Computed properties of SrAuZn (Pnma)

This crystal was built from SrPdZn (Pnma) by replacing Pd by Au.

r2SCAN: meta-GGA DFT, gave the structure
HSE06: hybrid DFT, relaxed for itself
PBEsol: plane-wave DFT, relaxed for itself

Computing times, on virtual CPUs of a shared AMD EPYC server
Method | k-points | One run
r2SCAN | 4×7×4 | 1.9 min on 1 CPU
PBEsol | 4×7×4 | 2.3 min on 1 CPU
r2SCAN+D3(BJ) | 4×7×4 | 70 s on 1 CPU
HSE06 | 4×7×4 | 78 s on 8 CPUs
One run is the wall time to compute the 12-atom cell from scratch, at fixed geometry with those k-points, plus any analysis of its bands, orbitals and charges, which differs between methods.

r2SCAN: This metal's shear constants change too much with the k-mesh or smearing to give. HSE06 tends to make a metal's bands too wide and its moments too large, so a GGA is often nearer to measurement. The density of states is a broadened average over interpolated bands, and can be 20% or more from the value at the Fermi level itself.

The crystal is orthorhombic (Pnma). Its primitive cell in fractional coordinates:
a, b, c = 7.716, 4.657, 7.897 Å; α, β, γ = 90°, 90°, 90°
Zn 0.6801 0.25 0.0807
Zn 0.3199 0.75 0.9193
Zn 0.8199 0.75 0.5807
Zn 0.1801 0.25 0.4193
Sr 0.5042 0.25 0.702
Sr 0.4958 0.75 0.298
Sr 0.9958 0.75 0.202
Sr 0.0042 0.25 0.798
Au 0.7993 0.25 0.4104
Au 0.2007 0.75 0.5896
Au 0.7007 0.75 0.9104
Au 0.2993 0.25 0.0896

At 0 K, PBEsol finds no imaginary vibration at the zone centre.

Property | Method and value
Formation energy (eV/atom) | r2SCAN gives −0.611, HSE06 gives −0.546, PBEsol gives −0.554
Volume per atom (Å³) | r2SCAN gives 23.65, HSE06 gives 24.37, PBEsol gives 22.85
Bulk modulus (GPa) | r2SCAN gives 51, PBEsol gives 56
Density of states within 0.4 eV of E_F (states/eV per atom) | r2SCAN gives 0.55, HSE06 gives 0.49, PBEsol gives 0.57
Shear modulus (GPa) | PBEsol gives 20
Debye temperature from elasticity (K) | PBEsol gives 180

It has no band gap in r2SCAN. It has none in HSE06 either.